Relaxed structures: In2Pb

In In2Pb, every Pb atom was replaced by Ge or Sn. Each began in the structure of In2Pb, and the atoms and the lattice relaxed within its symmetry.

In2Pb (Fm-3m), unstable to distortion according to a learned potential, relaxed in LDA (GPAW):
{"group": "Fm-3m", "cell": {"a": 7.146}, "sites": [["In", "8c", 0.25, 0.25, 0.25], ["Pb", "4a", 0, 0, 0]]}

In2Ge (Fm-3m), relaxed in PBEsol (Quantum ESPRESSO):
{"group": "Fm-3m", "cell": {"a": 6.75}, "sites": [["Ge", "4a", 0, 0, 0], ["In", "8c", 0.25, 0.25, 0.25]]}

In2Ge (Fm-3m), relaxed in LDA (GPAW):
{"group": "Fm-3m", "cell": {"a": 6.686}, "sites": [["Ge", "4a", 0, 0, 0], ["In", "8c", 0.25, 0.25, 0.25]]}

In2Sn (Fm-3m), relaxed in r2SCAN (VASP):
{"group": "Fm-3m", "cell": {"a": 7.175}, "sites": [["In", "8c", 0.25, 0.25, 0.25], ["Sn", "4a", 0, 0, 0]]}

In2Sn (Fm-3m), relaxed in LDA (GPAW):
{"group": "Fm-3m", "cell": {"a": 7.011}, "sites": [["In", "8c", 0.25, 0.25, 0.25], ["Sn", "4a", 0, 0, 0]]}

In2Sn (Fm-3m), held on the lattice of In2Pb, relaxed in r2SCAN (VASP):
{"group": "Fm-3m", "cell": {"a": 7.324}, "sites": [["In", "8c", 0.25, 0.25, 0.25], ["Sn", "4a", 0, 0, 0]]}

In2Sn (Fm-3m), held on the lattice of In2Pb, relaxed in PBEsol (Quantum ESPRESSO):
{"group": "Fm-3m", "cell": {"a": 7.222}, "sites": [["In", "8c", 0.25, 0.25, 0.25], ["Sn", "4a", 0, 0, 0]]}

In2Sn (Fm-3m), held on the lattice of In2Pb, relaxed in LDA (GPAW):
{"group": "Fm-3m", "cell": {"a": 7.146}, "sites": [["In", "8c", 0.25, 0.25, 0.25], ["Sn", "4a", 0, 0, 0]]}
